Relaxed structures: Hf4SSe7

In Hf4SSe7, one Se atom in 14 (site 5 of 7) was replaced by Sb, Te or Bi. All runs used one cell of 24 atoms, in which the atoms and the lattice relaxed.

Hf4SSe7 (P1), relaxed in PBE+D3(BJ) (VASP):
24
Lattice="1.5844 -3.7069 -6.2195 -1.5835 -3.7064 6.2194 -10.9222 1.8546 -6.0872" pbc="T T T"
Se -8.861 -1.852 -7.767
Se -2.967 -1.853 -6.27
Se -6.297 -3.706 -6.019
Se -9.656 -3.705 -4.667
Se -9.657 0.001 -4.667
Hf -5.016 -5.559 -4.567
Hf -5.017 -1.853 -4.567
Se -0.484 -3.707 -4.534
S -3.937 -3.706 -3.207
S -3.938 0.001 -3.207
Se -7.107 -5.56 -2.905
Se -7.108 -1.853 -2.905
Hf -5.816 -3.706 -1.495
Se -10.445 -1.852 -1.547
Hf -5.817 0.001 -1.495
Se -1.282 -5.56 -1.438
Se -1.283 -1.854 -1.438
Se -4.551 -1.852 -0.051
Hf -0.012 -3.707 -0.006
Hf -0.012 0 -0.006
Se -7.881 -3.706 0.2
Se -2.068 -3.707 1.686
Hf -0.791 -5.56 3.109
Hf -0.791 -1.853 3.109

Sb substituting for Se (site 5 of 7) in Hf4SSe7 (P1), 1 in 14, spin-polarized, relaxed in PBE+D3(BJ) (VASP):
24
Lattice="1.5819 -3.6987 -6.214 -1.5752 -3.681 6.2051 -11.0095 1.8476 -6.1068" pbc="T T T"
Se -8.951 -1.837 -7.786
Se -2.969 -1.856 -6.27
Se -6.331 -3.69 -6.025
Se -9.744 -3.687 -4.696
Se -9.74 0.003 -4.701
Hf -4.989 -5.526 -4.548
Se -0.504 -3.704 -4.537
Hf -4.993 -1.856 -4.548
S -3.914 -3.683 -3.207
S -3.943 0 -3.194
Hf 0.771 -1.851 -3.117
Se -7.125 -5.53 -2.918
Se -7.136 -1.842 -2.917
Se -10.53 -1.849 -1.575
Se -1.293 -5.538 -1.456
Hf -5.783 -3.69 -1.512
Hf -5.848 0.003 -1.499
Se -1.3 -1.846 -1.444
Se -4.552 -1.831 -0.062
Hf -0.029 -3.694 -0.014
Hf -0.03 0.001 -0.01
Sb -8.22 -3.676 0.098
Se -2.081 -3.681 1.673
Hf -0.786 -1.841 3.1

Te substituting for Se (site 5 of 7) in Hf4SSe7 (P1), 1 in 14, relaxed in PBE+D3(BJ) (VASP):
24
Lattice="1.5872 -3.7187 -6.2403 -1.5863 -3.7181 6.2401 -11.0336 1.8603 -6.1311" pbc="T T T"
Se -9.002 -1.868 -7.832
Se -2.992 -1.85 -6.292
Se -6.301 -3.718 -6.046
Se -9.782 -3.718 -4.711
Se -9.804 0.002 -4.705
Hf -5.017 -5.56 -4.569
Se -0.505 -3.713 -4.556
Hf -5.018 -1.875 -4.569
S -3.941 -3.717 -3.217
S -3.958 0 -3.236
Hf 0.775 -1.86 -3.127
Se -7.117 -5.58 -2.909
Se -7.119 -1.855 -2.908
Se -10.59 -1.848 -1.59
Hf -5.807 -3.718 -1.529
Hf -5.837 0 -1.498
Se -1.307 -5.578 -1.439
Se -1.292 -1.86 -1.442
Se -4.576 -1.866 -0.052
Hf -0.031 -3.72 -0.009
Hf -0.031 0.001 -0.01
Te -8.153 -3.718 0.143
Se -2.089 -3.725 1.684
Hf -0.835 -1.859 3.108

Bi substituting for Se (site 5 of 7) in Hf4SSe7 (P1), 1 in 14, spin-polarized, relaxed in PBE+D3(BJ) (VASP):
24
Lattice="1.5759 -3.6888 -6.1914 -1.575 -3.6886 6.1915 -11.1654 1.8456 -6.1368" pbc="T T T"
Se -9.132 -1.844 -7.818
Se -3.021 -1.851 -6.265
Hf 1.525 -3.684 -6.207
Se -6.387 -3.689 -6.014
Se -9.913 -3.686 -4.726
Se -9.925 0.004 -4.73
Hf -5.022 -5.511 -4.536
Se -0.539 -3.69 -4.529
Hf -5.021 -1.866 -4.536
S -3.948 -3.687 -3.197
S -3.989 0 -3.2
Hf 0.747 -1.845 -3.116
Se -7.192 -5.528 -2.925
Se -7.196 -1.849 -2.924
Se -10.71 -1.841 -1.625
Hf -5.808 -3.689 -1.526
Hf -5.905 -0.002 -1.512
Se -1.333 -5.533 -1.449
Se -1.321 -1.843 -1.443
Se -4.592 -1.835 -0.074
Hf -0.052 -3.693 -0.016
Bi -8.403 -3.687 0.063
Se -2.112 -3.688 1.662
Hf -0.822 -1.844 3.084
